Relaxed structures: CuAlTe2

Biaxial strain was applied to CuAlTe2 in the (0001) plane. Positive strain is tensile. Indices refer to the conventional cell of the ordered crystal (P3m1). The atoms and the rest of the lattice relaxed, so that the only stress is the imposed one.

CuAlTe2 (P3m1), -1% biaxial strain in the (0001) plane, relaxed in PBEsol (VASP):
{"group": "P3m1", "cell": {"a": 4.194, "c": 7.005}, "sites": [["Al", "1a", 0, 0, 0.029], ["Cu", "1b", "1/3", "2/3", 0.4835], ["Te", "1a", 0, 0, 0.3927], ["Te", "1b", "1/3", "2/3", 0.8554]]}

CuAlTe2 (P3m1), -0.5% biaxial strain in the (0001) plane, relaxed in PBEsol (VASP):
{"group": "P3m1", "cell": {"a": 4.215, "c": 6.984}, "sites": [["Al", "1a", 0, 0, 0.0289], ["Cu", "1b", "1/3", "2/3", 0.4821], ["Te", "1a", 0, 0, 0.3937], ["Te", "1b", "1/3", "2/3", 0.8559]]}

CuAlTe2 (P3m1), +0.5% biaxial strain in the (0001) plane, relaxed in PBEsol (VASP):
{"group": "P3m1", "cell": {"a": 4.257, "c": 6.944}, "sites": [["Al", "1a", 0, 0, 0.0284], ["Cu", "1b", "1/3", "2/3", 0.4796], ["Te", "1a", 0, 0, 0.3956], ["Te", "1b", "1/3", "2/3", 0.857]]}

CuAlTe2 (P3m1), +1% biaxial strain in the (0001) plane, relaxed in PBEsol (VASP):
{"group": "P3m1", "cell": {"a": 4.278, "c": 6.925}, "sites": [["Al", "1a", 0, 0, 0.028], ["Cu", "1b", "1/3", "2/3", 0.4784], ["Te", "1a", 0, 0, 0.3965], ["Te", "1b", "1/3", "2/3", 0.8577]]}

CuAlTe2 (P3m1), +1% biaxial strain in the (0001) plane, other dimensions held, relaxed in PBEsol (VASP):
{"group": "P3m1", "cell": {"a": 4.278, "c": 6.964}, "sites": [["Al", "1a", 0, 0, 0.0284], ["Cu", "1b", "1/3", "2/3", 0.479], ["Te", "1a", 0, 0, 0.3956], ["Te", "1b", "1/3", "2/3", 0.8576]]}
